Relaxed structures: Mn3N2

In Mn3N2, one N atom in 10 was replaced by S or As. All runs used one cell of 25 atoms, in which the atoms and the lattice relaxed.

S substituting for N in Mn3N2 (I4/mmm), 1 in 10, spin-polarized, not the ground state, relaxed in PBEsol (doubtful):
{"group": "I4", "cell": {"a": 6.302, "c": 12.146}, "sites": [["Mn", "2a", 0, 0, 0.0701], ["Mn", "2a", 0, 0, 0.4262], ["Mn", "2a", 0, 0, 0.7383], ["Mn", "8c", 0.0981, 0.3361, 0.2123], ["Mn", "8c", 0.107, 0.2998, 0.5752], ["Mn", "8c", 0.1193, 0.304, 0.8984], ["N", "2a", 0, 0, 0.5767], ["N", "8c", 0.1021, 0.3045, 0.0548], ["N", "8c", 0.1188, 0.3004, 0.7428], ["S", "2a", 0, 0, 0.2547]]}
